Relaxed structures: MgGeP2

In MgGeP2, one Mg atom in 8 was replaced by V or Se. All runs used one cell of 32 atoms, in which the atoms and the lattice relaxed.

MgGeP2 (I-42d), relaxed in LDA (VASP):
{"group": "I-42d", "cell": {"a": 5.732, "c": 10.534}, "sites": [["Ge", "4b", 0, 0, 0.5], ["Mg", "4a", 0, 0, 0], ["P", "8d", 0.2221, 0.75, 0.625]]}

V substituting for Mg in MgGeP2 (I-42d), 1 in 8, spin-polarized, relaxed in r2SCAN (VASP):
{"group": "I-4", "cell": {"a": 8.128, "c": 21.147}, "sites": [["Ge", "4e", 0, 0, 0.2484], ["Ge", "4f", 0, 0.5, 0.5011], ["Ge", "8g", 0.2479, 0.2483, 0.3754], ["Mg", "2a", 0, 0, 0], ["Mg", "2c", 0, 0.5, 0.25], ["Mg", "2d", 0, 0.5, 0.75], ["Mg", "8g", 0.2466, 0.248, 0.6234], ["P", "8g", 0.0135, 0.7628, 0.186], ["P", "8g", 0.0147, 0.7657, 0.6883], ["P", "8g", 0.0159, 0.2648, 0.9371], ["P", "8g", 0.016, 0.2565, 0.4416], ["V", "2b", 0, 0, 0.5]]}

V substituting for Mg in MgGeP2 (I-42d), 1 in 8, spin-polarized, relaxed in PBEsol (GPAW):
{"group": "I-4", "cell": {"a": 8.133, "c": 21.093}, "sites": [["Ge", "4e", 0, 0, 0.2476], ["Ge", "4f", 0, 0.5, 0.5014], ["Ge", "8g", 0.2468, 0.2477, 0.3754], ["Mg", "2a", 0, 0, 0], ["Mg", "2c", 0, 0.5, 0.25], ["Mg", "2d", 0, 0.5, 0.75], ["Mg", "8g", 0.2447, 0.2468, 0.6227], ["P", "8g", 0.0119, 0.7615, 0.1853], ["P", "8g", 0.0141, 0.7655, 0.6887], ["P", "8g", 0.0158, 0.2641, 0.9368], ["P", "8g", 0.0163, 0.2524, 0.4431], ["V", "2b", 0, 0, 0.5]]}

Se substituting for Mg in MgGeP2 (I-42d), 1 in 8, relaxed in r2SCAN (VASP):
32
Lattice="5.7255 5.6618 0.0598 -5.8924 5.8275 0.0129 5.8512 -0.0177 10.6035" pbc="T T T"
Mg 0.073 0.157 0.176
Mg -0.085 5.711 0.162
P 3.438 6.549 0.87
P -1.711 7.249 1.362
P 1.512 10.075 1.441
P 1.532 4.13 1.493
Se 0.393 2.196 2.302
Ge -2.85 5.752 2.722
Mg -0.138 8.672 2.723
Ge 2.708 5.714 2.859
P -1.367 4.523 3.925
P 1.62 1.292 3.988
P 4.329 4.519 4.03
P 1.329 7.101 4.083
Mg 2.823 8.728 5.337
Mg 2.891 3.005 5.442
Ge -0.138 5.835 5.367
Ge 5.715 5.798 5.389
P 4.504 1.473 6.684
P 1.178 4.408 6.664
P 7.067 4.366 6.663
P 4.38 7.208 6.655
Ge 5.784 2.915 7.991
Mg 2.821 5.764 8.041
Ge 5.622 8.627 8.011
Mg 8.639 5.747 8.16
P 7.05 7.361 9.31
P 1.392 7.469 9.279
P 4.321 4.147 9.353
P 4.315 9.983 9.381
Ge 2.872 8.669 10.636
Ge 8.501 8.564 10.666

Se substituting for Mg in MgGeP2 (I-42d), 1 in 8, relaxed in PBEsol (GPAW):
32
Lattice="5.6983 5.6526 0.0651 -5.9003 5.8546 0 5.8579 -0.0424 10.5749" pbc="T T T"
Mg 0.078 0.174 0.21
Mg -0.087 5.724 0.182
P 3.345 6.469 0.797
P -1.737 7.271 1.335
P 1.479 10.082 1.428
P 1.487 4.123 1.508
Se 0.358 2.155 2.297
Ge -2.851 5.763 2.706
Mg -0.163 8.674 2.705
Ge 2.693 5.708 2.866
P -1.299 4.515 3.835
P 1.628 1.287 3.986
P 4.326 4.505 4.018
P 1.33 7.134 4.071
Ge -0.141 5.848 5.337
Mg 2.838 8.764 5.296
Mg 2.882 3.013 5.439
Ge 5.702 5.791 5.388
P 1.172 4.423 6.644
P 7.073 4.352 6.641
P 4.337 7.202 6.632
P 4.481 1.45 6.658
Ge 5.78 2.893 7.957
Mg 2.812 5.752 8.041
Ge 5.582 8.624 7.988
Mg 8.614 5.722 8.174
P 1.374 7.471 9.238
P 4.333 4.14 9.326
P 7.017 7.347 9.279
P 4.301 10.004 9.368
Ge 8.739 2.828 10.604
Ge 8.482 8.538 10.634

Se substituting for Mg in MgGeP2 (I-42d), 1 in 8, relaxed in LDA (VASP):
32
Lattice="5.6545 5.6151 0.0643 -5.8444 5.805 0.001 5.8062 -0.0365 10.5548" pbc="T T T"
Ge 2.856 2.855 0.032
Mg 0.08 0.171 0.206
Mg -0.082 5.683 0.177
P 3.327 6.42 0.806
P -1.706 7.217 1.335
P 1.471 10.009 1.427
P 1.462 4.098 1.507
Se 0.339 2.124 2.28
Ge -2.814 5.713 2.702
Mg -0.154 8.611 2.7
Ge 2.673 5.67 2.866
P -1.271 4.471 3.831
P 1.611 1.284 3.972
P 4.293 4.467 4.014
P 1.323 7.094 4.068
Ge -0.135 5.808 5.331
Mg 2.828 8.702 5.283
Mg 2.852 2.992 5.42
Ge 5.66 5.752 5.377
P 4.432 1.447 6.645
P 7.026 4.322 6.627
P 1.173 4.391 6.635
P 4.298 7.15 6.62
Ge 5.732 2.877 7.941
Mg 2.793 5.712 8.025
Ge 5.539 8.564 7.973
Mg 8.544 5.685 8.148
P 1.368 7.408 9.224
P 4.3 4.122 9.31
P 6.965 7.29 9.261
P 4.272 9.942 9.353
Ge 8.418 8.482 10.614
